Relaxed structures: Pd4Zn2GaSn

One point defect at a time was put into Pd4Zn2GaSn: Ga-on-Zn antisite (14-fold site); Pd-on-Zn antisite (14-fold site). The perfect cell has 32 atoms. Its lattice was held, and the atoms relaxed.

Pd4Zn2GaSn (P4/mmm), relaxed in r2SCAN (our DFT code):
{"group": "P4/mmm", "cell": {"a": 4.32, "c": 6.456}, "sites": [["Ga", "1b", 0, 0, 0.5], ["Pd", "4i", 0, 0.5, 0.2644], ["Sn", "1c", 0.5, 0.5, 0], ["Zn", "1a", 0, 0, 0], ["Zn", "1d", 0.5, 0.5, 0.5]]}

Pd4Zn2GaSn (P4/mmm), relaxed in PBEsol (our DFT code):
{"group": "P4/mmm", "cell": {"a": 4.293, "c": 6.433}, "sites": [["Ga", "1b", 0, 0, 0.5], ["Pd", "4i", 0, 0.5, 0.2644], ["Sn", "1c", 0.5, 0.5, 0], ["Zn", "1a", 0, 0, 0], ["Zn", "1d", 0.5, 0.5, 0.5]]}

Pd4Zn2GaSn (P4/mmm), relaxed in optPBE-vdW (VASP):
{"group": "P4/mmm", "cell": {"a": 4.385, "c": 6.576}, "sites": [["Ga", "1b", 0, 0, 0.5], ["Pd", "4i", 0, 0.5, 0.2655], ["Sn", "1c", 0.5, 0.5, 0], ["Zn", "1a", 0, 0, 0], ["Zn", "1d", 0.5, 0.5, 0.5]]}

Pd4Zn2GaSn (P4/mmm), relaxed in r2SCAN+SOC (our DFT code):
{"group": "P4/mmm", "cell": {"a": 4.32, "c": 6.451}, "sites": [["Ga", "1b", 0, 0, 0.5], ["Pd", "4i", 0, 0.5, 0.2643], ["Sn", "1c", 0.5, 0.5, 0], ["Zn", "1a", 0, 0, 0], ["Zn", "1d", 0.5, 0.5, 0.5]]}

A neutral Ga-on-Zn antisite (14-fold site) in Pd4Zn2GaSn (P4/mmm), 32-atom cell, relaxed in r2SCAN (our DFT code):
{"group": "I4/mmm", "cell": {"a": 8.639, "c": 12.912}, "sites": [["Ga", "2a", 0, 0, 0], ["Ga", "4d", 0, 0.5, 0.25], ["Ga", "4e", 0, 0, 0.2526], ["Pd", "16n", 0, 0.2463, 0.1294], ["Pd", "16n", 0, 0.2523, 0.3655], ["Sn", "8h", 0.2453, 0.2453, 0.5], ["Zn", "2b", 0, 0, 0.5], ["Zn", "4c", 0, 0.5, 0], ["Zn", "8f", 0.25, 0.25, 0.25]]}

A neutral Ga-on-Zn antisite (14-fold site) in Pd4Zn2GaSn (P4/mmm), 32-atom cell, relaxed in PBEsol (our DFT code):
{"group": "I4/mmm", "cell": {"a": 8.586, "c": 12.866}, "sites": [["Ga", "2a", 0, 0, 0], ["Ga", "4d", 0, 0.5, 0.25], ["Ga", "4e", 0, 0, 0.2521], ["Pd", "16n", 0, 0.2472, 0.1298], ["Pd", "16n", 0, 0.2518, 0.3656], ["Sn", "8h", 0.2455, 0.2455, 0.5], ["Zn", "2b", 0, 0, 0.5], ["Zn", "4c", 0, 0.5, 0], ["Zn", "8f", 0.25, 0.25, 0.25]]}

A neutral Ga-on-Zn antisite (14-fold site) in Pd4Zn2GaSn (P4/mmm), 32-atom cell, relaxed in optPBE-vdW (VASP):
{"group": "I4/mmm", "cell": {"a": 8.77, "c": 13.151}, "sites": [["Ga", "2a", 0, 0, 0], ["Ga", "4d", 0, 0.5, 0.25], ["Ga", "4e", 0, 0, 0.2517], ["Pd", "16n", 0, 0.2485, 0.1313], ["Pd", "16n", 0, 0.2514, 0.3656], ["Sn", "8h", 0.2464, 0.2464, 0.5], ["Zn", "2b", 0, 0, 0.5], ["Zn", "4c", 0, 0.5, 0], ["Zn", "8f", 0.25, 0.25, 0.25]]}

A neutral Ga-on-Zn antisite (14-fold site) in Pd4Zn2GaSn (P4/mmm), 32-atom cell, relaxed in r2SCAN+SOC (our DFT code):
{"group": "I4/mmm", "cell": {"a": 8.641, "c": 12.903}, "sites": [["Ga", "2a", 0, 0, 0], ["Ga", "4d", 0, 0.5, 0.25], ["Ga", "4e", 0, 0, 0.2528], ["Pd", "16n", 0, 0.2461, 0.1293], ["Pd", "16n", 0, 0.2525, 0.3656], ["Sn", "8h", 0.2453, 0.2453, 0.5], ["Zn", "2b", 0, 0, 0.5], ["Zn", "4c", 0, 0.5, 0], ["Zn", "8f", 0.25, 0.25, 0.25]]}

A neutral Pd-on-Zn antisite (14-fold site) in Pd4Zn2GaSn (P4/mmm), 32-atom cell, relaxed in r2SCAN (our DFT code):
{"group": "I4/mmm", "cell": {"a": 8.639, "c": 12.912}, "sites": [["Ga", "4d", 0, 0.5, 0.25], ["Ga", "4e", 0, 0, 0.2564], ["Pd", "2a", 0, 0, 0], ["Pd", "16n", 0, 0.2501, 0.3794], ["Pd", "16n", 0, 0.2537, 0.1456], ["Sn", "8h", 0.233, 0.233, 0], ["Zn", "2b", 0, 0, 0.5], ["Zn", "4c", 0, 0.5, 0], ["Zn", "8f", 0.25, 0.25, 0.25]]}

A neutral Pd-on-Zn antisite (14-fold site) in Pd4Zn2GaSn (P4/mmm), 32-atom cell, relaxed in PBEsol (our DFT code):
{"group": "I4/mmm", "cell": {"a": 8.586, "c": 12.866}, "sites": [["Ga", "4d", 0, 0.5, 0.25], ["Ga", "4e", 0, 0, 0.2562], ["Pd", "2a", 0, 0, 0], ["Pd", "16n", 0, 0.2502, 0.3788], ["Pd", "16n", 0, 0.2533, 0.1449], ["Sn", "8h", 0.2333, 0.2333, 0], ["Zn", "2b", 0, 0, 0.5], ["Zn", "4c", 0, 0.5, 0], ["Zn", "8f", 0.25, 0.25, 0.25]]}

A neutral Pd-on-Zn antisite (14-fold site) in Pd4Zn2GaSn (P4/mmm), 32-atom cell, relaxed in optPBE-vdW (VASP):
{"group": "I4/mmm", "cell": {"a": 8.77, "c": 13.151}, "sites": [["Ga", "4d", 0, 0.5, 0.25], ["Ga", "4e", 0, 0, 0.2582], ["Pd", "2a", 0, 0, 0], ["Pd", "16n", 0, 0.2511, 0.3799], ["Pd", "16n", 0, 0.2523, 0.1468], ["Sn", "8h", 0.2319, 0.2319, 0], ["Zn", "2b", 0, 0, 0.5], ["Zn", "4c", 0, 0.5, 0], ["Zn", "8f", 0.25, 0.25, 0.25]]}

A neutral Pd-on-Zn antisite (14-fold site) in Pd4Zn2GaSn (P4/mmm), 32-atom cell, relaxed in r2SCAN+SOC (our DFT code):
{"group": "I4/mmm", "cell": {"a": 8.641, "c": 12.903}, "sites": [["Ga", "4d", 0, 0.5, 0.25], ["Ga", "4e", 0, 0, 0.2565], ["Pd", "2a", 0, 0, 0], ["Pd", "16n", 0, 0.2501, 0.3796], ["Pd", "16n", 0, 0.2536, 0.1457], ["Sn", "8h", 0.2328, 0.2328, 0], ["Zn", "2b", 0, 0, 0.5], ["Zn", "4c", 0, 0.5, 0], ["Zn", "8f", 0.25, 0.25, 0.25]]}
